Relaxed structures: BaAuGe2

Films of BaAuGe2 with (001) faces were cut to different thicknesses. Each has the bulk's composition, and bare surfaces. Indices refer to the conventional cell of the ordered crystal (Cmcm). The in-plane lattice was held at the bulk's, and all atoms relaxed.

BaAuGe2 (Cmcm), relaxed in PBEsol (VASP):
{"group": "Cmcm", "cell": {"a": 4.718, "b": 18.155, "c": 4.464}, "sites": [["Au", "4c", 0, 0.3223, 0.75], ["Ba", "4c", 0, 0.1077, 0.75], ["Ge", "4c", 0, 0.2488, 0.25], ["Ge", "4c", 0, 0.4641, 0.75]]}

The (001) surface of BaAuGe2 (Cmcm), 4.5 Å film, relaxed in r2SCAN (VASP):
8
Lattice="9.488 -0.0192 0 -1.2098 4.6554 0 0 0 15.2365" pbc="T T F"
Ba 1.906 0.495 6.247
Ge 4.071 3.543 6.466
Ge 8.279 2.151 6.623
Au 5.83 1.515 6.866
Au 2.448 3.121 8.371
Ge -0.001 2.485 8.613
Ge 4.208 1.093 8.771
Ba 6.372 4.141 8.989

The (001) surface of BaAuGe2 (Cmcm), 4.5 Å film, relaxed in PBEsol (VASP):
8
Lattice="9.3796 0.0002 0 -1.1866 4.5662 0 0 0 15.2365" pbc="T T F"
Ba 1.902 0.494 6.278
Ge 3.997 3.476 6.447
Ge 8.18 2.126 6.616
Au 5.756 1.496 6.828
Au 2.437 3.071 8.409
Ge 0.013 2.441 8.62
Ge 4.196 1.09 8.79
Ba 6.291 4.072 8.959

The (001) surface of BaAuGe2 (Cmcm), 6.7 Å film, relaxed in r2SCAN (VASP):
12
Lattice="9.488 -0.0192 0 -1.2098 4.6554 0 0 0 17.4729" pbc="T T F"
Ba 1.878 0.488 6.329
Ge 8.318 2.162 6.513
Ge 4.007 3.526 6.54
Au 5.769 1.499 6.789
Ge 4.118 1.07 8.736
Ge -0.102 2.458 8.736
Au 2.436 3.118 8.736
Ba 6.454 4.162 8.736
Au 5.769 1.499 10.684
Ge 4.007 3.526 10.933
Ge 8.318 2.162 10.96
Ba 1.878 0.488 11.144

The (001) surface of BaAuGe2 (Cmcm), 6.7 Å film, relaxed in PBEsol (VASP):
12
Lattice="9.3796 0.0002 0 -1.1866 4.5662 0 0 0 17.4729" pbc="T T F"
Ba 1.863 0.484 6.373
Ge 8.218 2.135 6.508
Ge 3.948 3.463 6.491
Au 5.708 1.483 6.729
Ge 4.122 1.071 8.736
Ge -0.079 2.417 8.736
Au 2.439 3.071 8.736
Ba 6.346 4.086 8.736
Au 5.708 1.483 10.744
Ge 8.218 2.135 10.965
Ge 3.948 3.463 10.981
Ba 1.863 0.484 11.1

The (001) surface of BaAuGe2 (Cmcm), 8.9 Å film, relaxed in r2SCAN (VASP):
16
Lattice="9.488 -0.0192 0 -1.2098 4.6554 0 0 0 19.7094" pbc="T T F"
Ba 2.048 0.532 6.329
Ge 4.016 3.529 6.442
Ge 8.396 2.182 6.559
Au 5.928 1.54 6.7
Ge 4.41 1.146 8.695
Ge 0.023 2.491 8.683
Au 2.622 3.166 8.667
Ba 6.421 4.153 8.838
Ba 1.857 0.483 10.872
Au 5.656 1.47 11.042
Ge 8.255 2.145 11.027
Ge 3.868 3.49 11.015
Au 2.35 3.096 13.009
Ge -0.118 2.454 13.15
Ge 4.262 1.108 13.268
Ba 6.23 4.104 13.381

The (001) surface of BaAuGe2 (Cmcm), 8.9 Å film, relaxed in PBEsol (VASP):
16
Lattice="9.3796 0.0002 0 -1.1866 4.5662 0 0 0 19.7094" pbc="T T F"
Ba 2.011 0.522 6.375
Ge 3.97 3.469 6.453
Ge 8.282 2.152 6.555
Au 5.83 1.515 6.691
Ge 4.353 1.131 8.726
Ge 0.02 2.442 8.694
Au 2.564 3.104 8.676
Ba 6.35 4.088 8.831
Ba 1.843 0.479 10.878
Au 5.629 1.463 11.033
Ge 8.173 2.124 11.015
Ge 3.841 3.435 10.984
Au 2.363 3.051 13.019
Ge -0.089 2.414 13.154
Ge 4.223 1.097 13.256
Ba 6.182 4.044 13.334
